Relaxed structures: Ca2Pd3Ag

One point defect at a time was put into Ca2Pd3Ag: Pd vacancy; Ag vacancy. The perfect cell has 36 atoms. Its lattice was held, and the atoms relaxed.

Ca2Pd3Ag (P63/mmc), relaxed in r2SCAN (VASP):
{"group": "P6_3/mmc", "cell": {"a": 5.539, "c": 8.835}, "sites": [["Ag", "2a", 0, 0, 0], ["Ca", "4f", "1/3", "2/3", 0.0656], ["Pd", "6h", 0.1698, 0.3396, 0.75]]}

Ca2Pd3Ag (P63/mmc), relaxed in PBEsol (VASP):
{"group": "P6_3/mmc", "cell": {"a": 5.475, "c": 8.77}, "sites": [["Ag", "2a", 0, 0, 0], ["Ca", "4f", "1/3", "2/3", 0.5662], ["Pd", "6h", 0.1698, 0.3396, 0.25]]}

A neutral Pd vacancy in Ca2Pd3Ag (P63/mmc), 36-atom cell, relaxed in r2SCAN (VASP):
{"group": "Amm2", "cell": {"a": 8.835, "b": 16.616, "c": 9.593}, "sites": [["Ag", "4c", 0.2427, 0, 0.6742], ["Ag", "8f", 0.2498, 0.166, 0.1647], ["Ca", "4c", 0.1857, 0, 0.3336], ["Ca", "4c", 0.3166, 0, 0.0014], ["Ca", "8f", 0.1859, 0.1685, 0.8327], ["Ca", "8f", 0.3162, 0.1658, 0.5009], ["Pd", "2b", 0.5, 0, 0.5007], ["Pd", "4d", 0, 0.0805, 0.078], ["Pd", "4d", 0, 0.0841, 0.5782], ["Pd", "4d", 0, 0.1669, 0.3342], ["Pd", "4d", 0, 0.2483, 0.5804], ["Pd", "4e", 0.5, 0.0817, 0.2531], ["Pd", "4e", 0.5, 0.0839, 0.7529], ["Pd", "4e", 0.5, 0.1668, 0.9972], ["Pd", "4e", 0.5, 0.2485, 0.7516]]}

A neutral Pd vacancy in Ca2Pd3Ag (P63/mmc), 36-atom cell, relaxed in PBEsol (VASP):
{"group": "Amm2", "cell": {"a": 8.77, "b": 16.426, "c": 9.484}, "sites": [["Ag", "4c", 0.2567, 0, 0.6596], ["Ag", "8f", 0.2503, 0.1659, 0.1686], ["Ca", "4c", 0.1828, 0, 0.3318], ["Ca", "4c", 0.3151, 0, 0.9996], ["Ca", "8f", 0.1833, 0.1659, 0.8325], ["Ca", "8f", 0.3149, 0.1685, 0.5008], ["Pd", "2a", 0, 0, 0.8329], ["Pd", "4d", 0, 0.0817, 0.0804], ["Pd", "4d", 0, 0.0841, 0.5805], ["Pd", "4d", 0, 0.1668, 0.3361], ["Pd", "4d", 0, 0.2485, 0.5816], ["Pd", "4e", 0.5, 0.0805, 0.2557], ["Pd", "4e", 0.5, 0.0841, 0.754], ["Pd", "4e", 0.5, 0.1665, 0.999], ["Pd", "4e", 0.5, 0.2483, 0.753]]}

A neutral Ag vacancy in Ca2Pd3Ag (P63/mmc), 36-atom cell, relaxed in r2SCAN (VASP):
{"group": "P-31m", "cell": {"a": 9.593, "c": 8.835}, "sites": [["Ag", "1b", 0, 0, 0.5], ["Ag", "2c", "1/3", "2/3", 0], ["Ag", "2d", "1/3", "2/3", 0.5], ["Ca", "6k", 0, 0.3305, 0.9338], ["Ca", "6k", 0, 0.3324, 0.5643], ["Pd", "6k", 0, 0.1667, 0.2479], ["Pd", "12l", 0.1636, 0.4953, 0.2493]]}

A neutral Ag vacancy in Ca2Pd3Ag (P63/mmc), 36-atom cell, relaxed in PBEsol (VASP):
{"group": "P-31m", "cell": {"a": 9.484, "c": 8.77}, "sites": [["Ag", "1b", 0, 0, 0.5], ["Ag", "2c", "1/3", "2/3", 0], ["Ag", "2d", "1/3", "2/3", 0.5], ["Ca", "6k", 0, 0.3306, 0.0668], ["Ca", "6k", 0, 0.3324, 0.4352], ["Pd", "6k", 0, 0.1668, 0.7521], ["Pd", "12l", 0.1636, 0.4955, 0.7507]]}
